Tetragonal In4B4P2SbAs5 from first principles

In4B4P2SbAs5 was built from In2Al2PSb3 (P-4m2; itself made from InSb by substitution) by replacing Al by B, then replacing 83.3% of the Sb by As in an ordered pattern.

How was it computed?
The geometry is from r2SCAN (VASP, 520 eV cutoff) under symmetry constraints. Single-point runs followed with the hybrid HSE06 (VASP). Values from PBEsol (GPAW) follow a separate relaxation.

Computing times, on virtual CPUs of a shared Intel Xeon server
Method | k-points | One run
r2SCAN (VASP) | 5×5×5 | not given
r2SCAN (GPAW) | 5×5×5 | 32 min on 8 CPUs
PBEsol (GPAW) | 5×5×5 | 4.3 min on 8 CPUs
MS-PBEl (VASP) | 5×5×5 | not given
HSE06 (VASP) | 6×6×6 | not given
One run is the wall time to compute the 16-atom cell from scratch, at fixed geometry with those k-points, plus any analysis of its bands, orbitals and charges, which differs between methods. HSE06 (VASP) takes its exact exchange from every second k-point along each axis.

Spin-orbit coupling is left out of the properties listed below, though the crystal holds Sb. The formation energy's elemental references include orthorhombic P. The density of states is a broadened average over interpolated bands, and can be 20% or more from the value at the Fermi level itself.

Where are the atoms?
data_In4B4P2SbAs5
_symmetry_space_group_name_H-M 'I-42m'
_symmetry_Int_Tables_number 121
_cell_length_a 5.357
_cell_length_b 5.357
_cell_length_c 22.747
_cell_angle_alpha 90
_cell_angle_beta 90
_cell_angle_gamma 90
loop_
_atom_site_label
_atom_site_fract_x
_atom_site_fract_y
_atom_site_fract_z
B1 0.2366 0.2366 0.0528
P1 0 0 0.2465
In1 0.2409 0.2409 0.3209
As1 0 0.5 0.1019
As2 0 0 0
Sb1 0 0 0.5

What is known of its stability?
At 0 K, the machine-learned potential PET-OMAD-S finds no imaginary vibration in a supercell of 64 atoms. In r2SCAN it is unstable against its elements.

What does the calculation predict?
Band gap (eV): r2SCAN gives 0.05, HSE06 gives 0.50, PBEsol gives 0.00
Formation energy (eV/atom): r2SCAN gives 0.058, PBEsol gives 0.152
Volume per atom (Å³): r2SCAN gives 20.40, PBEsol gives 20.02
Density of states within 0.4 eV of E_F (states/eV per atom): PBEsol gives 0.08

The r2SCAN gap is so narrow that the bands may be crossed or inverted.